Relaxed structures: CaSi2

In CaSi2, every Ca atom was replaced by Sr, Cd or Ba. Each began in the structure of CaSi2, and the atoms and the lattice relaxed within its symmetry.

CaSi2 (P-3m1), relaxed in WC (SIESTA):
{"group": "P-3m1", "cell": {"a": 3.881, "c": 4.854}, "sites": [["Ca", "1a", 0, 0, 0], ["Si", "2d", "1/3", "2/3", 0.4111]]}

SrSi2 (P-3m1), relaxed in PBEsol (our DFT code):
{"group": "P-3m1", "cell": {"a": 3.958, "c": 5.024}, "sites": [["Si", "2d", "1/3", "2/3", 0.4241], ["Sr", "1a", 0, 0, 0]]}

CdSi2 (P-3m1), relaxed in PBEsol (our DFT code):
{"group": "P-3m1", "cell": {"a": 3.704, "c": 4.849}, "sites": [["Cd", "1a", 0, 0, 0], ["Si", "2d", "1/3", "2/3", 0.3969]]}

CdSi2 (P-3m1), relaxed in r2SCAN (our DFT code):
{"group": "P-3m1", "cell": {"a": 3.73, "c": 4.954}, "sites": [["Cd", "1a", 0, 0, 0], ["Si", "2d", "1/3", "2/3", 0.4033]]}

BaSi2 (P-3m1), held on the lattice of CaSi2, relaxed in r2SCAN (our DFT code):
{"group": "P-3m1", "cell": {"a": 3.881, "c": 4.928}, "sites": [["Ba", "1a", 0, 0, 0], ["Si", "2d", "1/3", "2/3", 0.4518]]}
